Relaxed structures: SnSi5C6

One point defect at a time was put into SnSi5C6: C vacancy (site 2 of 6); Sn vacancy; Si-on-Sn antisite. The perfect cell has 48 atoms. Its lattice was held, and the atoms relaxed.

A neutral C vacancy (site 2 of 6) in SnSi5C6 (P3m1), 48-atom cell, relaxed in PBEsol (VASP):
{"group": "P3m1", "cell": {"a": 6.318, "c": 15.584}, "sites": [["C", "1a", 0, 0, 0.8659], ["C", "1b", "1/3", "2/3", 0.2263], ["C", "1b", "1/3", "2/3", 0.5455], ["C", "1c", "2/3", "1/3", 0.0233], ["C", "1c", "2/3", "1/3", 0.7047], ["C", "3d", 0.0007, 0.5004, 0.8653], ["C", "3d", 0.0039, 0.5019, 0.385], ["C", "3d", 0.1665, 0.3329, 0.705], ["C", "3d", 0.1666, 0.3333, 0.0261], ["C", "3d", 0.3331, 0.1666, 0.2277], ["C", "3d", 0.3331, 0.1666, 0.5439], ["Si", "1a", 0, 0, 0.5], ["Si", "1a", 0, 0, 0.9876], ["Si", "1b", "1/3", "2/3", 0.3441], ["Si", "1b", "1/3", "2/3", 0.6666], ["Si", "1c", "2/3", "1/3", 0.8261], ["Si", "3d", 0, 0.5, 0.5063], ["Si", "3d", 0.1667, 0.3334, 0.8261], ["Si", "3d", 0.3316, 0.1658, 0.6654], ["Si", "3d", 0.3497, 0.1749, 0.3445], ["Si", "3d", 0.5002, 0.0003, 0.9869], ["Sn", "1c", "2/3", "1/3", 0.1654], ["Sn", "3d", 0.1666, 0.3332, 0.1666]]}

A neutral Sn vacancy in SnSi5C6 (P3m1), 48-atom cell, spin-polarized, relaxed in PBEsol (VASP):
{"group": "P3m1", "cell": {"a": 6.318, "c": 15.584}, "sites": [["C", "1a", 0, 0, 0.0152], ["C", "1a", 0, 0, 0.7057], ["C", "1b", "1/3", "2/3", 0.382], ["C", "1b", "1/3", "2/3", 0.8661], ["C", "1c", "2/3", "1/3", 0.2267], ["C", "1c", "2/3", "1/3", 0.5453], ["C", "3d", 0.0001, 0.5, 0.7056], ["C", "3d", 0.1536, 0.3072, 0.2244], ["C", "3d", 0.1668, 0.3336, 0.545], ["C", "3d", 0.3336, 0.1668, 0.3844], ["C", "3d", 0.3344, 0.1672, 0.8655], ["C", "3d", 0.5001, 0.0001, 0.0261], ["Si", "1a", 0, 0, 0.8277], ["Si", "1b", "1/3", "2/3", 0.5049], ["Si", "1b", "1/3", "2/3", 0.988], ["Si", "1c", "2/3", "1/3", 0.3452], ["Si", "1c", "2/3", "1/3", 0.6666], ["Si", "3d", 0.1643, 0.3287, 0.3438], ["Si", "3d", 0.1667, 0.3333, 0.6665], ["Si", "3d", 0.3334, 0.1667, 0.5058], ["Si", "3d", 0.3337, 0.1668, 0.9884], ["Si", "3d", 0.5, 0.0001, 0.827], ["Sn", "3d", 0.0002, 0.5001, 0.1659]]}

A neutral Si-on-Sn antisite in SnSi5C6 (P3m1), 48-atom cell, relaxed in PBEsol (VASP):
{"group": "P3m1", "cell": {"a": 6.318, "c": 15.584}, "sites": [["C", "1a", 0, 0, 0.0406], ["C", "1a", 0, 0, 0.7052], ["C", "1b", "1/3", "2/3", 0.3773], ["C", "1b", "1/3", "2/3", 0.867], ["C", "1c", "2/3", "1/3", 0.2257], ["C", "1c", "2/3", "1/3", 0.5441], ["C", "3d", 0.1533, 0.3066, 0.2195], ["C", "3d", 0.1672, 0.3344, 0.5436], ["C", "3d", 0.3307, 0.1654, 0.8684], ["C", "3d", 0.3328, 0.1664, 0.3819], ["C", "3d", 0.5, 0, 0.0266], ["C", "3d", 0.5002, 0.0005, 0.7062], ["Si", "1a", 0, 0, 0.1714], ["Si", "1a", 0, 0, 0.8273], ["Si", "1b", "1/3", "2/3", 0.5019], ["Si", "1b", "1/3", "2/3", 0.9887], ["Si", "1c", "2/3", "1/3", 0.3433], ["Si", "1c", "2/3", "1/3", 0.6661], ["Si", "3d", 0.1644, 0.3288, 0.3403], ["Si", "3d", 0.167, 0.3341, 0.6659], ["Si", "3d", 0.3296, 0.1648, 0.9915], ["Si", "3d", 0.333, 0.1665, 0.5039], ["Si", "3d", 0.5, 0, 0.8285], ["Sn", "3d", 0.5001, 0.0002, 0.1658]]}
